Relaxed structures: In5AlP5Sb

In In5AlP5Sb, one P atom in 15 (site 2 of 5) was replaced by Si, S or Ge. All runs used one cell of 36 atoms, in which the atoms and the lattice relaxed.

In5AlP5Sb (P3m1), relaxed in r2SCAN+D3(BJ):
{"group": "P3m1", "cell": {"a": 4.173, "c": 20.629}, "sites": [["Al", "1a", 0, 0, 0.4965], ["In", "1a", 0, 0, 0.0132], ["In", "1b", "1/3", "2/3", 0.3417], ["In", "1b", "1/3", "2/3", 0.8159], ["In", "1c", "2/3", "1/3", 0.1776], ["In", "1c", "2/3", "1/3", 0.6523], ["P", "1a", 0, 0, 0.3825], ["P", "1b", "1/3", "2/3", 0.2182], ["P", "1b", "1/3", "2/3", 0.6937], ["P", "1c", "2/3", "1/3", 0.0537], ["P", "1c", "2/3", "1/3", 0.5281], ["Sb", "1a", 0, 0, 0.8768]]}

In5AlP5Sb (P3m1), relaxed in HSE06:
{"group": "P3m1", "cell": {"a": 4.191, "c": 20.623}, "sites": [["Al", "1a", 0, 0, 0.5032], ["In", "1a", 0, 0, 0.9882], ["In", "1b", "1/3", "2/3", 0.3466], ["In", "1b", "1/3", "2/3", 0.8231], ["In", "1c", "2/3", "1/3", 0.1827], ["In", "1c", "2/3", "1/3", 0.6584], ["P", "1a", 0, 0, 0.6177], ["P", "1b", "1/3", "2/3", 0.4713], ["P", "1b", "1/3", "2/3", 0.947], ["P", "1c", "2/3", "1/3", 0.3057], ["P", "1c", "2/3", "1/3", 0.7822], ["Sb", "1a", 0, 0, 0.124]]}

In5AlP5Sb (P3m1), relaxed in r2SCAN50:
{"group": "P3m1", "cell": {"a": 4.153, "c": 20.432}, "sites": [["Al", "1a", 0, 0, 0.5032], ["In", "1a", 0, 0, 0.9882], ["In", "1b", "1/3", "2/3", 0.3462], ["In", "1b", "1/3", "2/3", 0.8233], ["In", "1c", "2/3", "1/3", 0.1824], ["In", "1c", "2/3", "1/3", 0.6587], ["P", "1a", 0, 0, 0.618], ["P", "1b", "1/3", "2/3", 0.4708], ["P", "1b", "1/3", "2/3", 0.9473], ["P", "1c", "2/3", "1/3", 0.3053], ["P", "1c", "2/3", "1/3", 0.7825], ["Sb", "1a", 0, 0, 0.1239]]}

Si substituting for P (site 2 of 5) in In5AlP5Sb (P3m1), 1 in 15, spin-polarized, relaxed in r2SCAN:
{"group": "P31m", "cell": {"a": 7.254, "c": 20.779}, "sites": [["Al", "3c", 0, 0.3364, 0.4975], ["In", "1a", 0, 0, 0.1784], ["In", "1a", 0, 0, 0.6487], ["In", "2b", "1/3", "2/3", 0.179], ["In", "2b", "1/3", "2/3", 0.6501], ["In", "3c", 0, 0.3334, 0.0145], ["In", "3c", 0, 0.6641, 0.8137], ["In", "3c", 0, 0.6683, 0.3427], ["P", "1a", 0, 0, 0.0544], ["P", "2b", "1/3", "2/3", 0.0546], ["P", "2b", "1/3", "2/3", 0.5271], ["P", "3c", 0, 0.3359, 0.3822], ["P", "3c", 0, 0.666, 0.6936], ["P", "3c", 0, 0.6673, 0.2184], ["Sb", "3c", 0, 0.3309, 0.8778], ["Si", "1a", 0, 0, 0.5255]]}

Si substituting for P (site 2 of 5) in In5AlP5Sb (P3m1), 1 in 15, spin-polarized, relaxed in PBEsol:
{"group": "P31m", "cell": {"a": 7.219, "c": 20.675}, "sites": [["Al", "3c", 0, 0.3369, 0.4979], ["In", "1a", 0, 0, 0.1784], ["In", "1a", 0, 0, 0.6484], ["In", "2b", "1/3", "2/3", 0.1791], ["In", "2b", "1/3", "2/3", 0.6501], ["In", "3c", 0, 0.3334, 0.0145], ["In", "3c", 0, 0.6633, 0.8135], ["In", "3c", 0, 0.6684, 0.3427], ["P", "1a", 0, 0, 0.0545], ["P", "2b", "1/3", "2/3", 0.0547], ["P", "2b", "1/3", "2/3", 0.5269], ["P", "3c", 0, 0.336, 0.3822], ["P", "3c", 0, 0.6663, 0.6932], ["P", "3c", 0, 0.6674, 0.2185], ["Sb", "3c", 0, 0.3303, 0.878], ["Si", "1a", 0, 0, 0.5251]]}

Si substituting for P (site 2 of 5) in In5AlP5Sb (P3m1), 1 in 15, spin-polarized, relaxed in r2SCAN+D3(BJ):
{"group": "P31m", "cell": {"a": 7.219, "c": 20.686}, "sites": [["Al", "3c", 0, 0.3366, 0.4976], ["In", "1a", 0, 0, 0.1784], ["In", "1a", 0, 0, 0.6485], ["In", "2b", "1/3", "2/3", 0.1791], ["In", "2b", "1/3", "2/3", 0.65], ["In", "3c", 0, 0.3334, 0.0145], ["In", "3c", 0, 0.664, 0.8136], ["In", "3c", 0, 0.6684, 0.3427], ["P", "1a", 0, 0, 0.0544], ["P", "2b", "1/3", "2/3", 0.0547], ["P", "2b", "1/3", "2/3", 0.5269], ["P", "3c", 0, 0.3359, 0.3822], ["P", "3c", 0, 0.6661, 0.6935], ["P", "3c", 0, 0.6673, 0.2185], ["Sb", "3c", 0, 0.3309, 0.878], ["Si", "1a", 0, 0, 0.5253]]}

S substituting for P (site 2 of 5) in In5AlP5Sb (P3m1), 1 in 15, relaxed in r2SCAN:
{"group": "P31m", "cell": {"a": 7.314, "c": 20.547}, "sites": [["Al", "3c", 0, 0.3463, 0.4964], ["In", "1a", 0, 0, 0.1778], ["In", "1a", 0, 0, 0.6572], ["In", "2b", "1/3", "2/3", 0.1776], ["In", "2b", "1/3", "2/3", 0.6532], ["In", "3c", 0, "1/3", 0.0129], ["In", "3c", 0, 0.6657, 0.342], ["In", "3c", 0, 0.6672, 0.817], ["P", "1a", 0, 0, 0.0529], ["P", "2b", "1/3", "2/3", 0.0529], ["P", "2b", "1/3", "2/3", 0.5281], ["P", "3c", 0, 0.332, 0.3825], ["P", "3c", 0, 0.6658, 0.6927], ["P", "3c", 0, 0.6664, 0.2178], ["S", "1a", 0, 0, 0.5281], ["Sb", "3c", 0, 0.3337, 0.8755]]}

S substituting for P (site 2 of 5) in In5AlP5Sb (P3m1), 1 in 15, relaxed in PBEsol:
{"group": "P31m", "cell": {"a": 7.279, "c": 20.441}, "sites": [["Al", "3c", 0, 0.3447, 0.4968], ["In", "1a", 0, 0, 0.1779], ["In", "1a", 0, 0, 0.6572], ["In", "2b", "1/3", "2/3", 0.1776], ["In", "2b", "1/3", "2/3", 0.6531], ["In", "3c", 0, 0.3333, 0.0131], ["In", "3c", 0, 0.6656, 0.3421], ["In", "3c", 0, 0.6674, 0.8168], ["P", "1a", 0, 0, 0.0529], ["P", "2b", "1/3", "2/3", 0.0528], ["P", "2b", "1/3", "2/3", 0.5279], ["P", "3c", 0, 0.3319, 0.3823], ["P", "3c", 0, 0.6656, 0.6926], ["P", "3c", 0, 0.6663, 0.2177], ["S", "1a", 0, 0, 0.5278], ["Sb", "3c", 0, 0.3338, 0.8757]]}

S substituting for P (site 2 of 5) in In5AlP5Sb (P3m1), 1 in 15, relaxed in r2SCAN+D3(BJ):
{"group": "P31m", "cell": {"a": 7.279, "c": 20.446}, "sites": [["Al", "3c", 0, 0.3457, 0.4967], ["In", "1a", 0, 0, 0.1779], ["In", "1a", 0, 0, 0.6572], ["In", "2b", "1/3", "2/3", 0.1776], ["In", "2b", "1/3", "2/3", 0.653], ["In", "3c", 0, 0.3333, 0.013], ["In", "3c", 0, 0.6656, 0.3422], ["In", "3c", 0, 0.6673, 0.8168], ["P", "1a", 0, 0, 0.0529], ["P", "2b", "1/3", "2/3", 0.0529], ["P", "2b", "1/3", "2/3", 0.5279], ["P", "3c", 0, 0.3318, 0.3826], ["P", "3c", 0, 0.6658, 0.6925], ["P", "3c", 0, 0.6664, 0.2178], ["S", "1a", 0, 0, 0.5279], ["Sb", "3c", 0, 0.3337, 0.8756]]}

S substituting for P (site 2 of 5) in In5AlP5Sb (P3m1), 1 in 15, relaxed in HSE06:
{"group": "P31m", "cell": {"a": 7.298, "c": 20.537}, "sites": [["Al", "3c", 0, 0.3455, 0.4964], ["In", "1a", 0, 0, 0.1777], ["In", "1a", 0, 0, 0.6568], ["In", "2b", "1/3", "2/3", 0.1775], ["In", "2b", "1/3", "2/3", 0.6531], ["In", "3c", 0, 0.3333, 0.0128], ["In", "3c", 0, 0.6653, 0.3422], ["In", "3c", 0, 0.667, 0.817], ["P", "1a", 0, 0, 0.053], ["P", "2b", "1/3", "2/3", 0.0529], ["P", "2b", "1/3", "2/3", 0.5282], ["P", "3c", 0, 0.3316, 0.3825], ["P", "3c", 0, 0.666, 0.6927], ["P", "3c", 0, 0.6664, 0.2179], ["S", "1a", 0, 0, 0.5279], ["Sb", "3c", 0, 0.3335, 0.8754]]}

Ge substituting for P (site 2 of 5) in In5AlP5Sb (P3m1), 1 in 15, spin-polarized, relaxed in r2SCAN:
{"group": "P31m", "cell": {"a": 7.26, "c": 20.772}, "sites": [["Al", "3c", 0, 0.3392, 0.4973], ["Ge", "1a", 0, 0, 0.5243], ["In", "1a", 0, 0, 0.1783], ["In", "1a", 0, 0, 0.6495], ["In", "2b", "1/3", "2/3", 0.179], ["In", "2b", "1/3", "2/3", 0.6504], ["In", "3c", 0, 0.3334, 0.0144], ["In", "3c", 0, 0.6639, 0.8141], ["In", "3c", 0, 0.6684, 0.3426], ["P", "1a", 0, 0, 0.0543], ["P", "2b", "1/3", "2/3", 0.0545], ["P", "2b", "1/3", "2/3", 0.5272], ["P", "3c", 0, 0.336, 0.3821], ["P", "3c", 0, 0.6656, 0.6938], ["P", "3c", 0, 0.6674, 0.2183], ["Sb", "3c", 0, 0.3307, 0.8778]]}

Ge substituting for P (site 2 of 5) in In5AlP5Sb (P3m1), 1 in 15, spin-polarized, relaxed in PBEsol:
{"group": "P31m", "cell": {"a": 7.226, "c": 20.674}, "sites": [["Al", "3c", 0, 0.3399, 0.4977], ["Ge", "1a", 0, 0, 0.5239], ["In", "1a", 0, 0, 0.1783], ["In", "1a", 0, 0, 0.6492], ["In", "2b", "1/3", "2/3", 0.179], ["In", "2b", "1/3", "2/3", 0.6504], ["In", "3c", 0, 0.3334, 0.0145], ["In", "3c", 0, 0.6629, 0.8139], ["In", "3c", 0, 0.6684, 0.3426], ["P", "1a", 0, 0, 0.0544], ["P", "2b", "1/3", "2/3", 0.0547], ["P", "2b", "1/3", "2/3", 0.5271], ["P", "3c", 0, 0.3361, 0.3821], ["P", "3c", 0, 0.666, 0.6935], ["P", "3c", 0, 0.6675, 0.2184], ["Sb", "3c", 0, 0.3299, 0.878]]}

Ge substituting for P (site 2 of 5) in In5AlP5Sb (P3m1), 1 in 15, spin-polarized, relaxed in r2SCAN+D3(BJ):
{"group": "P31m", "cell": {"a": 7.225, "c": 20.681}, "sites": [["Al", "3c", 0, 0.3392, 0.4974], ["Ge", "1a", 0, 0, 0.5243], ["In", "1a", 0, 0, 0.1783], ["In", "1a", 0, 0, 0.6494], ["In", "2b", "1/3", "2/3", 0.179], ["In", "2b", "1/3", "2/3", 0.6503], ["In", "3c", 0, 0.3335, 0.0145], ["In", "3c", 0, 0.6638, 0.814], ["In", "3c", 0, 0.6685, 0.3426], ["P", "1a", 0, 0, 0.0543], ["P", "2b", "1/3", "2/3", 0.0546], ["P", "2b", "1/3", "2/3", 0.5271], ["P", "3c", 0, 0.3361, 0.3821], ["P", "3c", 0, 0.6657, 0.6937], ["P", "3c", 0, 0.6674, 0.2183], ["Sb", "3c", 0, 0.3307, 0.878]]}
